Relaxed structures: CuGa2

Biaxial strain was applied to CuGa2 in the (001) plane. Positive strain is tensile. The atoms and the rest of the lattice relaxed, so that the only stress is the imposed one.

CuGa2 (P4/mmm), relaxed in PBEsol (VASP):
{"group": "P4/mmm", "cell": {"a": 2.809, "c": 5.725}, "sites": [["Cu", "1a", 0, 0, 0], ["Ga", "2h", 0.5, 0.5, 0.2836]]}

CuGa2 (P4/mmm), relaxed in PBE (GPAW):
{"group": "P4/mmm", "cell": {"a": 2.876, "c": 5.835}, "sites": [["Cu", "1a", 0, 0, 0], ["Ga", "2h", 0.5, 0.5, 0.2826]]}

CuGa2 (P4/mmm), relaxed in vdW-DF-cx (SIESTA):
{"group": "P4/mmm", "cell": {"a": 2.824, "c": 5.808}, "sites": [["Cu", "1a", 0, 0, 0], ["Ga", "2h", 0.5, 0.5, 0.2843]]}

CuGa2 (P4/mmm), -0.75% biaxial strain in the (001) plane, relaxed in PBEsol (VASP):
{"group": "P4/mmm", "cell": {"a": 2.788, "c": 5.752}, "sites": [["Cu", "1a", 0, 0, 0], ["Ga", "2h", 0.5, 0.5, 0.2847]]}

CuGa2 (P4/mmm), -0.75% biaxial strain in the (001) plane, relaxed in r2SCAN (GPAW):
{"group": "P4/mmm", "cell": {"a": 2.808, "c": 5.756}, "sites": [["Cu", "1a", 0, 0, 0], ["Ga", "2h", 0.5, 0.5, 0.2842]]}

CuGa2 (P4/mmm), -0.75% biaxial strain in the (001) plane, relaxed in vdW-DF-cx (SIESTA):
{"group": "P4/mmm", "cell": {"a": 2.803, "c": 5.835}, "sites": [["Cu", "1a", 0, 0, 0], ["Ga", "2h", 0.5, 0.5, 0.2855]]}

CuGa2 (P4/mmm), -1.5% biaxial strain in the (001) plane, relaxed in PBEsol (VASP):
{"group": "P4/mmm", "cell": {"a": 2.767, "c": 5.781}, "sites": [["Cu", "1a", 0, 0, 0], ["Ga", "2h", 0.5, 0.5, 0.2858]]}

CuGa2 (P4/mmm), -1.5% biaxial strain in the (001) plane, relaxed in r2SCAN (GPAW):
{"group": "P4/mmm", "cell": {"a": 2.787, "c": 5.783}, "sites": [["Cu", "1a", 0, 0, 0], ["Ga", "2h", 0.5, 0.5, 0.2853]]}

CuGa2 (P4/mmm), -1.5% biaxial strain in the (001) plane, relaxed in vdW-DF-cx (SIESTA):
{"group": "P4/mmm", "cell": {"a": 2.782, "c": 5.86}, "sites": [["Cu", "1a", 0, 0, 0], ["Ga", "2h", 0.5, 0.5, 0.2865]]}

CuGa2 (P4/mmm), -2.25% biaxial strain in the (001) plane, relaxed in PBEsol (VASP):
{"group": "P4/mmm", "cell": {"a": 2.746, "c": 5.814}, "sites": [["Cu", "1a", 0, 0, 0], ["Ga", "2h", 0.5, 0.5, 0.287]]}

CuGa2 (P4/mmm), -2.25% biaxial strain in the (001) plane, relaxed in PBE (GPAW):
{"group": "P4/mmm", "cell": {"a": 2.811, "c": 5.926}, "sites": [["Cu", "1a", 0, 0, 0], ["Ga", "2h", 0.5, 0.5, 0.2863]]}

CuGa2 (P4/mmm), -2.25% biaxial strain in the (001) plane, relaxed in r2SCAN (GPAW):
{"group": "P4/mmm", "cell": {"a": 2.766, "c": 5.814}, "sites": [["Cu", "1a", 0, 0, 0], ["Ga", "2h", 0.5, 0.5, 0.2866]]}

CuGa2 (P4/mmm), -2.25% biaxial strain in the (001) plane, relaxed in vdW-DF-cx (SIESTA):
{"group": "P4/mmm", "cell": {"a": 2.761, "c": 5.894}, "sites": [["Cu", "1a", 0, 0, 0], ["Ga", "2h", 0.5, 0.5, 0.2875]]}

CuGa2 (P4/mmm), -2.25% biaxial strain in the (001) plane, other dimensions held, relaxed in PBEsol (VASP):
{"group": "P4/mmm", "cell": {"a": 2.746, "c": 5.725}, "sites": [["Cu", "1a", 0, 0, 0], ["Ga", "2h", 0.5, 0.5, 0.2863]]}

CuGa2 (P4/mmm), -2.25% biaxial strain in the (001) plane, other dimensions held, relaxed in r2SCAN (GPAW):
{"group": "P4/mmm", "cell": {"a": 2.766, "c": 5.731}, "sites": [["Cu", "1a", 0, 0, 0], ["Ga", "2h", 0.5, 0.5, 0.2858]]}

CuGa2 (P4/mmm), -2.25% biaxial strain in the (001) plane, other dimensions held, relaxed in vdW-DF-cx (SIESTA):
{"group": "P4/mmm", "cell": {"a": 2.761, "c": 5.808}, "sites": [["Cu", "1a", 0, 0, 0], ["Ga", "2h", 0.5, 0.5, 0.2867]]}
